Relaxed structures from a DFT study of interstitial Cu in InSb (F-43m)

They can include metastable forms and reference structures, such as a clean host or a free molecule. Learned potentials proposed many of the starting structures, and made any amorphous part.

A periodic cell (CuIn27Sb27, net moment 1 μB), relaxed in DD-RSH-CAM:
55
Lattice="9.7811 0 -9.7811 0 9.7811 -9.7811 9.7811 9.7811 0" pbc="T T T"
Sb 11.412 11.345 -18.011
Sb 17.974 17.912 -17.985
Sb 14.664 14.66 -17.946
In 16.348 19.525 -16.383
In 16.29 13.043 -16.305
Sb 11.413 8.142 -14.688
Sb 8.133 11.383 -14.698
Sb 14.669 11.403 -14.685
Sb 11.36 14.604 -14.734
Sb 17.929 14.66 -14.68
Sb 14.689 17.906 -14.713
Cu 13.168 16.13 -13.196
In 9.781 9.776 -13.066
In 13.031 13.021 -13.052
In 16.308 16.285 -13.033
Sb 11.51 17.804 -11.53
Sb 11.416 4.877 -11.432
Sb 14.673 8.142 -11.426
Sb 8.152 8.151 -11.423
Sb 4.895 11.394 -11.429
Sb 11.396 11.402 -11.417
Sb 17.987 11.355 -11.43
Sb 8.132 14.65 -11.417
Sb 14.713 14.612 -11.386
In 9.848 19.435 -9.884
In 3.298 6.468 -9.757
In 9.788 6.511 -9.806
In 6.526 9.775 -9.789
In 13.044 9.775 -9.802
In 16.368 12.942 -9.775
In 9.769 13.029 -9.79
Sb 8.152 4.891 -8.175
Sb 4.896 8.146 -8.16
Sb 11.403 8.152 -8.172
Sb 8.138 11.412 -8.155
Sb 14.671 11.39 -8.158
Sb 11.401 14.648 -8.155
In 9.751 3.157 -6.616
In 6.518 6.505 -6.533
In 13.008 6.497 -6.549
In 3.256 9.779 -6.537
In 9.77 9.773 -6.543
In 13.044 13.026 -6.531
In 9.778 16.291 -6.528
Sb 4.888 4.878 -4.905
Sb 8.14 8.149 -4.912
Sb 11.408 11.393 -4.914
In 6.518 3.244 -3.281
In 3.262 6.515 -3.274
In 9.733 6.465 -3.315
In 6.518 9.78 -3.27
In 13.076 9.774 -3.312
In 9.786 13.028 -3.278
In 3.263 3.245 -0.018
In 6.514 6.512 -0.006

A periodic cell (CuIn27Sb27, charge -1), relaxed in DD-RSH-CAM:
55
Lattice="9.7811 0 -9.7811 0 9.7811 -9.7811 9.7811 9.7811 0" pbc="T T T"
In 9.839 9.838 -19.508
In 13.095 13.144 -19.502
In 16.372 16.384 -19.527
Sb 11.467 11.487 -17.88
Sb 14.741 14.75 -17.861
Sb 18.003 17.983 -17.867
In 6.583 9.866 -16.259
In 9.839 13.142 -16.256
In 13.106 9.856 -16.241
Cu 14.073 14.095 -15.235
Sb 18.12 14.659 -14.692
Sb 11.447 8.226 -14.632
Sb 8.227 11.471 -14.631
Sb 14.735 11.485 -14.613
Sb 11.474 14.749 -14.606
Sb 14.761 18.079 -14.582
In 15.605 15.508 -13.728
In 13.056 6.549 -13.023
In 9.597 9.608 -12.979
In 16.369 9.815 -12.977
In 3.313 9.873 -12.975
In 6.553 13.072 -13.015
In 9.824 16.394 -12.965
In 12.999 13.012 -12.843
Sb 7.761 7.811 -11.803
Sb 11.423 4.956 -11.359
Sb 14.688 8.187 -11.383
Sb 11.283 11.29 -11.427
Sb 17.989 11.469 -11.359
Sb 8.186 14.713 -11.381
Sb 4.944 11.475 -11.331
Sb 11.489 17.985 -11.336
Sb 14.637 14.65 -11.217
In 9.598 6.651 -9.967
In 6.598 9.614 -9.961
In 13.002 9.794 -9.764
In 9.793 13.014 -9.776
In 6.547 3.258 -9.684
In 3.278 6.552 -9.649
Sb 8.145 11.3 -8.274
Sb 11.324 8.121 -8.237
Sb 8.201 4.954 -8.146
Sb 4.942 8.229 -8.116
Sb 14.671 11.383 -8.128
Sb 11.428 14.643 -8.13
In 9.805 9.799 -6.558
In 6.723 13.02 -6.558
In 3.296 3.26 -6.487
In 6.545 6.547 -6.505
In 0.118 6.554 -6.506
In 13.072 6.756 -6.49
Sb 4.915 4.916 -4.868
Sb 8.186 8.188 -4.875
Sb 11.441 11.387 -4.887
In 0.103 3.263 -3.234

A periodic cell (CuIn27Sb27, charge -2, net moment 1 μB), relaxed in DD-RSH-CAM:
55
Lattice="9.7811 0 -9.7811 0 9.7811 -9.7811 9.7811 9.7811 0" pbc="T T T"
In 9.833 9.834 -19.514
In 13.1 13.145 -19.482
In 16.352 16.351 -19.539
Sb 11.463 11.479 -17.88
Sb 17.99 17.982 -17.887
Sb 14.737 14.759 -17.843
In 6.589 9.857 -16.261
In 13.113 9.862 -16.236
In 9.858 13.144 -16.246
Cu 14.043 14.054 -15.273
Sb 18.12 14.665 -14.697
Sb 11.451 8.225 -14.629
Sb 8.228 11.475 -14.632
Sb 14.746 11.489 -14.605
Sb 11.492 14.759 -14.605
Sb 14.776 18.073 -14.568
In 15.576 15.467 -13.757
In 13.064 6.559 -13.007
In 9.599 9.611 -12.979
In 16.355 9.806 -12.991
In 3.31 9.865 -12.974
In 6.563 13.076 -13.003
In 9.809 16.362 -12.984
In 13.001 13.013 -12.86
Sb 7.764 7.811 -11.799
Sb 11.427 4.953 -11.352
Sb 14.695 8.202 -11.367
Sb 11.286 11.297 -11.427
Sb 17.984 11.467 -11.365
Sb 8.191 14.724 -11.375
Sb 11.47 17.986 -11.351
Sb 4.939 11.479 -11.33
Sb 14.633 14.651 -11.218
In 9.605 6.654 -9.958
In 6.596 9.618 -9.959
In 12.999 9.799 -9.762
In 9.786 13.017 -9.783
In 6.549 3.26 -9.689
In 3.267 6.565 -9.663
Sb 8.145 11.306 -8.271
Sb 11.337 8.122 -8.224
Sb 8.208 4.95 -8.139
Sb 4.943 8.226 -8.113
Sb 14.675 11.388 -8.121
Sb 11.428 14.647 -8.132
In 9.805 9.804 -6.561
In 6.708 13.024 -6.557
In 3.299 3.27 -6.486
In 0.111 6.567 -6.517
In 6.559 6.557 -6.497
In 13.084 6.74 -6.476
Sb 4.922 4.924 -4.86
Sb 8.2 8.203 -4.867
Sb 11.447 11.393 -4.885
In 0.096 3.266 -3.233
